Relaxed structures: ScInAlN3

One point defect at a time was put into ScInAlN3: In vacancy; Al-on-In antisite. The perfect cell has 24 atoms. Its lattice was held, and the atoms relaxed.

A neutral In vacancy in ScInAlN3 (P3m1), 24-atom cell, spin-polarized, relaxed in PBE (VASP):
{"group": "P3m1", "cell": {"a": 6.301, "c": 7.69}, "sites": [["Al", "1b", "1/3", "2/3", 0.993], ["Al", "3d", 0.316, 0.158, 0.0057], ["In", "3d", 0.5003, 0.0006, 0.3279], ["N", "1a", 0, 0, 0.8473], ["N", "1b", "1/3", "2/3", 0.5081], ["N", "1c", "2/3", "1/3", 0.1391], ["N", "3d", 0.0033, 0.5016, 0.8481], ["N", "3d", 0.1723, 0.3445, 0.1277], ["N", "3d", 0.3443, 0.1721, 0.5213], ["Sc", "1c", "2/3", "1/3", 0.6889], ["Sc", "3d", 0.1636, 0.3271, 0.6677]]}

A neutral Al-on-In antisite in ScInAlN3 (P3m1), 24-atom cell, relaxed in PBE (VASP):
24
Lattice="6.3013 0 0 -3.1507 5.4571 0 0 0 7.6897" pbc="T T T"
Al -0.019 0.073 0.049
Al 1.5 2.704 0.049
Al 4.724 2.726 0.015
N 4.663 0.911 1.068
N -0.036 3.687 1.068
N 3.118 3.654 1.062
N 1.297 1.067 1.282
In 3.151 1.81 2.512
In -1.571 4.547 2.512
In 1.563 4.551 2.53
Al 0.078 1.771 2.732
N -1.449 2.652 3.808
N 0.001 0.076 3.877
N 1.507 2.685 3.877
N 3.141 0.002 3.951
Sc 4.724 0.919 5.188
Sc -0.012 3.63 5.188
Sc 3.121 3.652 5.246
Sc 1.58 0.903 5.251
N -0.017 1.826 6.542
N 3.135 1.811 6.524
N 1.579 4.542 6.478
N -1.579 4.56 6.524
Al 0.117 5.386 7.612
